Relaxed structures: TaNb3W4

The amount of Mo in TaNb3W4 was varied, by putting it in place of one W atom (next to 8 Nb) in cells of 32, 16 and 8 atoms. In each cell the atoms and the lattice relaxed.

TaNb3W4 (Pmmm), relaxed in PBEsol:
{"group": "Pmmm", "cell": {"a": 3.204, "b": 4.535, "c": 9.069}, "sites": [["Nb", "1c", 0, 0, 0.5], ["Nb", "2r", 0, 0.5, 0.2495], ["Ta", "1a", 0, 0, 0], ["W", "1f", 0.5, 0.5, 0], ["W", "1h", 0.5, 0.5, 0.5], ["W", "2s", 0.5, 0, 0.2505]]}

TaNb3W4 (Pmmm), relaxed in r2SCAN+SOC:
{"group": "Pmmm", "cell": {"a": 3.23, "b": 4.561, "c": 9.122}, "sites": [["Nb", "1c", 0, 0, 0.5], ["Nb", "2r", 0, 0.5, 0.2492], ["Ta", "1a", 0, 0, 0], ["W", "1f", 0.5, 0.5, 0], ["W", "1h", 0.5, 0.5, 0.5], ["W", "2s", 0.5, 0, 0.2502]]}

TaNb3W4 (Pmmm), relaxed in HSE06:
{"group": "Pmmm", "cell": {"a": 3.226, "b": 4.551, "c": 9.093}, "sites": [["Nb", "1c", 0, 0, 0.5], ["Nb", "2r", 0, 0.5, 0.2492], ["Ta", "1a", 0, 0, 0], ["W", "1f", 0.5, 0.5, 0], ["W", "1h", 0.5, 0.5, 0.5], ["W", "2s", 0.5, 0, 0.2509]]}

TaNb3W4 (Pmmm), relaxed in HISS:
{"group": "Pmmm", "cell": {"a": 3.221, "b": 4.548, "c": 9.093}, "sites": [["Nb", "1c", 0, 0, 0.5], ["Nb", "2r", 0, 0.5, 0.2491], ["Ta", "1a", 0, 0, 0], ["W", "1f", 0.5, 0.5, 0], ["W", "1h", 0.5, 0.5, 0.5], ["W", "2s", 0.5, 0, 0.2509]]}

Mo substituting for W (next to 8 Nb) in TaNb3W4 (Pmmm), 6.25% Mo, relaxed in r2SCAN:
{"group": "Fmmm", "cell": {"a": 9.126, "b": 12.911, "c": 18.248}, "sites": [["Mo", "4b", 0, 0, 0.5], ["Nb", "16m", 0, 0.1248, 0.3749], ["Nb", "16m", 0, 0.1251, 0.1253], ["Nb", "16o", 0.2494, 0.1248, 0.5], ["Ta", "16k", 0.25, 0.1251, 0.25], ["W", "4a", 0, 0, 0], ["W", "8c", 0, 0.25, 0.25], ["W", "8h", 0, 0.2494, 0], ["W", "8i", 0, 0, 0.2502], ["W", "16j", 0.25, 0.25, 0.1248], ["W", "16n", 0.2495, 0, 0.1251]]}

Mo substituting for W (next to 8 Nb) in TaNb3W4 (Pmmm), 6.25% Mo, relaxed in PBEsol:
{"group": "Fmmm", "cell": {"a": 9.057, "b": 12.825, "c": 18.153}, "sites": [["Mo", "4b", 0, 0, 0.5], ["Nb", "16m", 0, 0.1248, 0.375], ["Nb", "16m", 0, 0.1251, 0.1252], ["Nb", "16o", 0.2494, 0.1248, 0.5], ["Ta", "16k", 0.25, 0.1251, 0.25], ["W", "4a", 0, 0, 0], ["W", "8c", 0, 0.25, 0.25], ["W", "8h", 0, 0.2495, 0], ["W", "8i", 0, 0, 0.2501], ["W", "16j", 0.25, 0.25, 0.1247], ["W", "16n", 0.2496, 0, 0.1249]]}

Mo substituting for W (next to 8 Nb) in TaNb3W4 (Pmmm), 6.25% Mo, relaxed in r2SCAN+SOC:
{"group": "Fmmm", "cell": {"a": 9.134, "b": 12.892, "c": 18.255}, "sites": [["Mo", "4b", 0, 0, 0.5], ["Nb", "16m", 0, 0.1248, 0.3748], ["Nb", "16m", 0, 0.1251, 0.1254], ["Nb", "16o", 0.2494, 0.1248, 0.5], ["Ta", "16k", 0.25, 0.1251, 0.25], ["W", "4a", 0, 0, 0], ["W", "8c", 0, 0.25, 0.25], ["W", "8h", 0, 0.2492, 0], ["W", "8i", 0, 0, 0.2501], ["W", "16j", 0.25, 0.25, 0.1248], ["W", "16n", 0.2494, 0, 0.1251]]}

Mo substituting for W (next to 8 Nb) in TaNb3W4 (Pmmm), 6.25% Mo, relaxed in HSE06:
{"group": "Fmmm", "cell": {"a": 9.111, "b": 12.881, "c": 18.173}, "sites": [["Mo", "4b", 0, 0, 0.5], ["Nb", "16m", 0, 0.1247, 0.375], ["Nb", "16m", 0, 0.1251, 0.1253], ["Nb", "16o", 0.2492, 0.1247, 0.5], ["Ta", "16k", 0.25, 0.1251, 0.25], ["W", "4a", 0, 0, 0], ["W", "8c", 0, 0.25, 0.25], ["W", "8h", 0, 0.2493, 0], ["W", "8i", 0, 0, 0.2502], ["W", "16j", 0.25, 0.25, 0.1245], ["W", "16n", 0.2494, 0, 0.1248]]}

Mo substituting for W (next to 8 Nb) in TaNb3W4 (Pmmm), 6.25% Mo, relaxed in HISS:
{"group": "Fmmm", "cell": {"a": 9.207, "b": 12.886, "c": 17.939}, "sites": [["Mo", "4b", 0, 0, 0.5], ["Nb", "16m", 0, 0.1246, 0.3752], ["Nb", "16m", 0, 0.1251, 0.1253], ["Nb", "16o", 0.2492, 0.1246, 0.5], ["Ta", "16k", 0.25, 0.1251, 0.25], ["W", "4a", 0, 0, 0], ["W", "8c", 0, 0.25, 0.25], ["W", "8h", 0, 0.2492, 0], ["W", "8i", 0, 0, 0.2503], ["W", "16j", 0.25, 0.25, 0.1244], ["W", "16n", 0.2491, 0, 0.1248]]}

Mo substituting for W (next to 8 Nb) in TaNb3W4 (Pmmm), 12.5% Mo, relaxed in r2SCAN:
{"group": "Fmmm", "cell": {"a": 6.454, "b": 9.106, "c": 18.289}, "sites": [["Mo", "4a", 0, 0, 0], ["Nb", "8e", 0.25, 0.25, 0], ["Nb", "16n", 0.2494, 0, 0.1251], ["Ta", "8f", 0.25, 0.25, 0.25], ["W", "4b", 0, 0, 0.5], ["W", "8i", 0, 0, 0.2498], ["W", "16m", 0, 0.2492, 0.375]]}

Mo substituting for W (next to 8 Nb) in TaNb3W4 (Pmmm), 12.5% Mo, relaxed in PBEsol:
{"group": "Fmmm", "cell": {"a": 6.411, "b": 9.046, "c": 18.17}, "sites": [["Mo", "4a", 0, 0, 0], ["Nb", "8e", 0.25, 0.25, 0], ["Nb", "16n", 0.2494, 0, 0.125], ["Ta", "8f", 0.25, 0.25, 0.25], ["W", "4b", 0, 0, 0.5], ["W", "8i", 0, 0, 0.2499], ["W", "16m", 0, 0.2494, 0.3751]]}

Mo substituting for W (next to 8 Nb) in TaNb3W4 (Pmmm), 12.5% Mo, relaxed in r2SCAN+SOC:
{"group": "Fmmm", "cell": {"a": 6.451, "b": 9.112, "c": 18.287}, "sites": [["Mo", "4a", 0, 0, 0], ["Nb", "8e", 0.25, 0.25, 0], ["Nb", "16n", 0.2493, 0, 0.1252], ["Ta", "8f", 0.25, 0.25, 0.25], ["W", "4b", 0, 0, 0.5], ["W", "8i", 0, 0, 0.2498], ["W", "16m", 0, 0.2492, 0.3749]]}

Mo substituting for W (next to 8 Nb) in TaNb3W4 (Pmmm), 12.5% Mo, relaxed in HSE06:
{"group": "Fmmm", "cell": {"a": 6.445, "b": 9.064, "c": 18.25}, "sites": [["Mo", "4a", 0, 0, 0], ["Nb", "8e", 0.25, 0.25, 0], ["Nb", "16n", 0.2491, 0, 0.125], ["Ta", "8f", 0.25, 0.25, 0.25], ["W", "4b", 0, 0, 0.5], ["W", "8i", 0, 0, 0.2497], ["W", "16m", 0, 0.2491, 0.3752]]}

Mo substituting for W (next to 8 Nb) in TaNb3W4 (Pmmm), 12.5% Mo, relaxed in HISS:
{"group": "Fmmm", "cell": {"a": 6.446, "b": 9.182, "c": 17.98}, "sites": [["Mo", "4a", 0, 0, 0], ["Nb", "8e", 0.25, 0.25, 0], ["Nb", "16n", 0.2487, 0, 0.1249], ["Ta", "8f", 0.25, 0.25, 0.25], ["W", "4b", 0, 0, 0.5], ["W", "8i", 0, 0, 0.2496], ["W", "16m", 0, 0.2489, 0.3753]]}

Mo substituting for W (next to 8 Nb) in TaNb3W4 (Pmmm), 25% Mo, relaxed in r2SCAN:
8
Lattice="3.2247 0 0 0 4.5601 0 0 0 9.1213" pbc="T T T"
Ta 0 0 0
W 1.612 2.28 0
W 1.612 0 2.278
Nb 0 2.28 2.283
Nb 0 0 4.561
Mo 1.612 2.28 4.561
W 1.612 0 6.843
Nb 0 2.28 6.838

Mo substituting for W (next to 8 Nb) in TaNb3W4 (Pmmm), 25% Mo, relaxed in PBEsol:
8
Lattice="3.2031 0 0 0 4.5319 0 0 0 9.0564" pbc="T T T"
Ta 0 0 0
W 1.602 2.266 0
W 1.602 0 2.265
Nb 0 2.266 2.27
Nb 0 0 4.528
Mo 1.602 2.266 4.528
W 1.602 0 6.791
Nb 0 2.266 6.787

Mo substituting for W (next to 8 Nb) in TaNb3W4 (Pmmm), 25% Mo, relaxed in r2SCAN+SOC:
8
Lattice="3.2257 0 0 0 4.5605 0 0 0 9.1191" pbc="T T T"
Ta 0 0 0
W 1.613 2.28 0
W 1.613 0 2.275
Nb 0 2.28 2.283
Nb 0 0 4.56
Mo 1.613 2.28 4.56
W 1.613 0 6.844
Nb 0 2.28 6.837

Mo substituting for W (next to 8 Nb) in TaNb3W4 (Pmmm), 25% Mo, relaxed in HSE06:
8
Lattice="3.2206 0 0 0 4.5495 0 0 0 9.0764" pbc="T T T"
Ta 0 0 0
W 1.61 2.275 0
W 1.61 0 2.271
Nb 0 2.275 2.278
Nb 0 0 4.538
Mo 1.61 2.275 4.538
W 1.61 0 6.805
Nb 0 2.275 6.798

Mo substituting for W (next to 8 Nb) in TaNb3W4 (Pmmm), 25% Mo, relaxed in HISS:
8
Lattice="3.2213 0 0 0 4.5643 0 0 0 9.0268" pbc="T T T"
Ta 0 0 0
W 1.611 2.282 0
W 1.611 0 2.256
Nb 0 2.282 2.268
Nb 0 0 4.513
Mo 1.611 2.282 4.513
W 1.611 0 6.771
Nb 0 2.282 6.759
